Relaxed structures: Fe3C2

Films of Fe3C2 with (110) faces were cut to different thicknesses. Each has the bulk's composition, and bare surfaces. The in-plane lattice was held at the bulk's, and all atoms relaxed.

The (110) surface of Fe3C2 (I4/mmm), 4.0 Å film, spin-polarized, relaxed in PBE (Quantum ESPRESSO):
10
Lattice="3.9787 0 0 -1.9894 5.7904 0 0 0 14.9899" pbc="T T F"
C 1.989 1.851 6.41
C 0 3.94 6.41
Fe 0 2.04 6.63
Fe 1.989 3.75 6.63
Fe 1.989 0 6.734
Fe 0 0 8.256
Fe 1.989 2.04 8.36
Fe 0 3.75 8.36
C 0 1.851 8.58
C 1.989 3.94 8.58

The (110) surface of Fe3C2 (I4/mmm), 6.0 Å film, spin-polarized, relaxed in PBE (Quantum ESPRESSO):
15
Lattice="3.9787 0 0 -1.9894 5.7904 0 0 0 16.9799" pbc="T T F"
C 1.989 1.846 6.403
C 0 3.944 6.403
Fe 1.989 0 6.708
Fe 0 2.077 6.659
Fe 1.989 3.713 6.659
Fe 0 0 8.49
Fe 1.989 1.826 8.49
C 0 1.931 8.49
C 1.989 3.859 8.49
Fe 0 3.964 8.49
Fe 1.989 0 10.272
Fe 0 2.077 10.321
Fe 1.989 3.713 10.321
C 1.989 1.846 10.577
C 0 3.944 10.577

The (110) surface of Fe3C2 (I4/mmm), 8.0 Å film, spin-polarized, relaxed in PBE (Quantum ESPRESSO):
20
Lattice="3.9787 0 0 -1.9894 5.7904 0 0 0 18.9698" pbc="T T F"
C 1.989 1.855 6.405
C 0 3.936 6.405
Fe 0 2.074 6.64
Fe 1.989 3.717 6.64
Fe 1.989 0 6.729
C 0 1.9 8.449
C 1.989 3.891 8.449
Fe 0 0 8.463
Fe 1.989 1.902 8.547
Fe 0 3.888 8.547
Fe 0 1.902 10.423
Fe 1.989 3.888 10.423
Fe 1.989 0 10.507
C 1.989 1.9 10.52
C 0 3.891 10.52
Fe 0 0 12.24
Fe 1.989 2.074 12.33
Fe 0 3.717 12.33
C 0 1.855 12.565
C 1.989 3.936 12.565
